Relaxed structures: TiSn3S8

A uniaxial stress strained TiSn3S8 along [1-100]. Positive strain is tensile. The atoms and the rest of the lattice relaxed, so that the only stress is the imposed one.

TiSn3S8 (P3m1), relaxed in rev-vdW-DF2 (Quantum ESPRESSO):
{"group": "P3m1", "cell": {"a": 3.624, "c": 23.495}, "sites": [["S", "1a", 0, 0, 0.0022], ["S", "1a", 0, 0, 0.2575], ["S", "1a", 0, 0, 0.4936], ["S", "1a", 0, 0, 0.7479], ["S", "1b", "1/3", "2/3", 0.1304], ["S", "1b", "1/3", "2/3", 0.6219], ["S", "1c", "2/3", "1/3", 0.3702], ["S", "1c", "2/3", "1/3", 0.8762], ["Sn", "1b", "1/3", "2/3", 0.8121], ["Sn", "1c", "2/3", "1/3", 0.0663], ["Sn", "1c", "2/3", "1/3", 0.5578], ["Ti", "1b", "1/3", "2/3", 0.314]]}

TiSn3S8 (P3m1), -2% uniaxial strain along [1-100], relaxed in r2SCAN+D3(BJ) (VASP):
{"group": "Cm", "cell": {"a": 6.116, "b": 3.621, "c": 23.747, "beta": 90.04}, "sites": [["S", "2a", 0.0033, 0, 0.9965], ["S", "2a", 0.0047, 0, 0.5048], ["S", "2a", 0.1641, 0.5, 0.1252], ["S", "2a", 0.1651, 0.5, 0.6301], ["S", "2a", 0.3344, 0, 0.871], ["S", "2a", 0.3358, 0, 0.3793], ["S", "2a", 0.4958, 0.5, 0.2507], ["S", "2a", 0.4966, 0.5, 0.7425], ["Sn", "2a", 0.1688, 0.5, 0.9337], ["Sn", "2a", 0.1703, 0.5, 0.4421], ["Sn", "2a", 0.33, 0, 0.1879], ["Ti", "2a", 0.3311, 0, 0.6862]]}

TiSn3S8 (P3m1), -2% uniaxial strain along [1-100], relaxed in rev-vdW-DF2 (Quantum ESPRESSO):
{"group": "Cm", "cell": {"a": 6.152, "b": 3.642, "c": 23.633, "beta": 90.07}, "sites": [["S", "2a", 0.0032, 0, 0.9979], ["S", "2a", 0.0046, 0, 0.5065], ["S", "2a", 0.1634, 0.5, 0.6295], ["S", "2a", 0.164, 0.5, 0.1238], ["S", "2a", 0.3336, 0, 0.8696], ["S", "2a", 0.3351, 0, 0.3782], ["S", "2a", 0.4945, 0.5, 0.7426], ["S", "2a", 0.4956, 0.5, 0.2521], ["Sn", "2a", 0.1684, 0.5, 0.9337], ["Sn", "2a", 0.1699, 0.5, 0.4423], ["Sn", "2a", 0.3298, 0, 0.1879], ["Ti", "2a", 0.3381, 0, 0.6861]]}

TiSn3S8 (P3m1), -1% uniaxial strain along [1-100], relaxed in r2SCAN+D3(BJ) (VASP):
{"group": "Cm", "cell": {"a": 6.179, "b": 3.612, "c": 23.694, "beta": 90.03}, "sites": [["S", "2a", 0.0014, 0, 0.5048], ["S", "2a", 0.0016, 0, 0.9965], ["S", "2a", 0.1655, 0.5, 0.6302], ["S", "2a", 0.1666, 0.5, 0.1252], ["S", "2a", 0.3337, 0, 0.3794], ["S", "2a", 0.3339, 0, 0.8711], ["S", "2a", 0.4981, 0.5, 0.7423], ["S", "2a", 0.4994, 0.5, 0.2506], ["Sn", "2a", 0.1675, 0.5, 0.4421], ["Sn", "2a", 0.1677, 0.5, 0.9337], ["Sn", "2a", 0.333, 0, 0.1879], ["Ti", "2a", 0.3316, 0, 0.6862]]}

TiSn3S8 (P3m1), -1% uniaxial strain along [1-100], relaxed in rev-vdW-DF2 (Quantum ESPRESSO):
{"group": "Cm", "cell": {"a": 6.214, "b": 3.633, "c": 23.575, "beta": 90.07}, "sites": [["S", "2a", 0.0006, 0, 0.9979], ["S", "2a", 0.0022, 0, 0.5063], ["S", "2a", 0.1644, 0.5, 0.1238], ["S", "2a", 0.165, 0.5, 0.6296], ["S", "2a", 0.3322, 0, 0.8697], ["S", "2a", 0.3339, 0, 0.3781], ["S", "2a", 0.4969, 0.5, 0.7426], ["S", "2a", 0.4973, 0.5, 0.252], ["Sn", "2a", 0.1664, 0.5, 0.9337], ["Sn", "2a", 0.1681, 0.5, 0.4422], ["Sn", "2a", 0.3308, 0, 0.1879], ["Ti", "2a", 0.3421, 0, 0.6861]]}

TiSn3S8 (P3m1), +1% uniaxial strain along [1-100], relaxed in r2SCAN+D3(BJ) (VASP):
{"group": "Cm", "cell": {"a": 6.304, "b": 3.595, "c": 23.579, "beta": 90.01}, "sites": [["S", "2a", 0.0015, 0, 0.9963], ["S", "2a", 0.0021, 0, 0.5047], ["S", "2a", 0.1675, 0.5, 0.8712], ["S", "2a", 0.1681, 0.5, 0.3795], ["S", "2a", 0.3319, 0, 0.1253], ["S", "2a", 0.3321, 0, 0.6304], ["S", "2a", 0.498, 0.5, 0.2505], ["S", "2a", 0.4981, 0.5, 0.7421], ["Sn", "2a", 0.1649, 0.5, 0.1879], ["Sn", "2a", 0.3345, 0, 0.9337], ["Sn", "2a", 0.3351, 0, 0.4421], ["Ti", "2a", 0.166, 0.5, 0.6862]]}

TiSn3S8 (P3m1), +1% uniaxial strain along [1-100], relaxed in rev-vdW-DF2 (Quantum ESPRESSO):
{"group": "Cm", "cell": {"a": 6.34, "b": 3.616, "c": 23.456, "beta": 90.01}, "sites": [["S", "2a", 0.0012, 0, 0.9978], ["S", "2a", 0.0015, 0, 0.5063], ["S", "2a", 0.167, 0.5, 0.8698], ["S", "2a", 0.1673, 0.5, 0.3783], ["S", "2a", 0.3325, 0, 0.63], ["S", "2a", 0.3327, 0, 0.1239], ["S", "2a", 0.4985, 0.5, 0.7422], ["S", "2a", 0.4987, 0.5, 0.252], ["Sn", "2a", 0.1657, 0.5, 0.1879], ["Sn", "2a", 0.3341, 0, 0.9337], ["Sn", "2a", 0.3344, 0, 0.4422], ["Ti", "2a", 0.1664, 0.5, 0.686]]}
